Computed properties of CdMnS2 (I-42d)

CdMnS2 was built from CdMnTe2 (P-3m1; itself made from MnTe by substitution) by relaxing it anew from a structure of space group I-42d, then replacing Te by S.

Structure relaxed by PBE in the program Quantum ESPRESSO. Also run on that structure: r2SCAN (VASP). Relaxed separately: the machine-learned potential SevenNet-0.

Computing times, on virtual CPUs of a shared server
Method | k-points | One run
PBE (Quantum ESPRESSO) | 5×5×5 | 2.3 min on 6 CPUs
r2SCAN (VASP) | 5×5×5 | not given
SevenNet-0 | n/a | under 1 s on 1 CPU
One run is the wall time to compute the 8-atom cell from scratch, at fixed geometry with those k-points, plus any analysis of its bands, orbitals and charges, which differs between methods.

The formation energy's elemental references include antiferromagnetic fcc Mn and the S8 molecule. Bulk CdMnS2 was computed with one antiparallel order, which can lower its symmetry. At its relaxed geometry under PBE, the parallel order ends about 185 meV per magnetic atom higher, and no other order was tried.

The crystal is tetragonal (I-42d). Its primitive cell in extended XYZ format, in Å:
8
Lattice="-2.8711 2.8711 5.6634 2.8711 -2.8711 5.6634 2.8711 2.8711 -5.6634" pbc="T T T"
Mn 0 2.871 2.832
Mn 0 0 0
Cd 2.871 0 2.832
Cd 0 0 5.663
S 1.436 1.593 4.248
S 1.436 1.278 -1.416
S 1.278 4.307 1.416
S 1.593 -1.436 7.079

Mn has 4 S at 2.39 Å; Cd has 4 S at 2.57 Å.

Property | PBE | SevenNet-0 | r2SCAN
Band gap (eV) | 1.43 | n/a | 2.10
Formation energy (eV/atom) | −0.651 | −0.610 | n/a
Volume per atom (Å³) | 23.34 | 23.95 | n/a
Bulk modulus (GPa) | n/a | 53 | n/a

In PBE the gap is indirect; the valence edge is mainly S p and Mn d; the conduction edge is mainly Cd s and S s.

At 0 K, SevenNet-0 finds no imaginary vibration in a supercell of 64 atoms.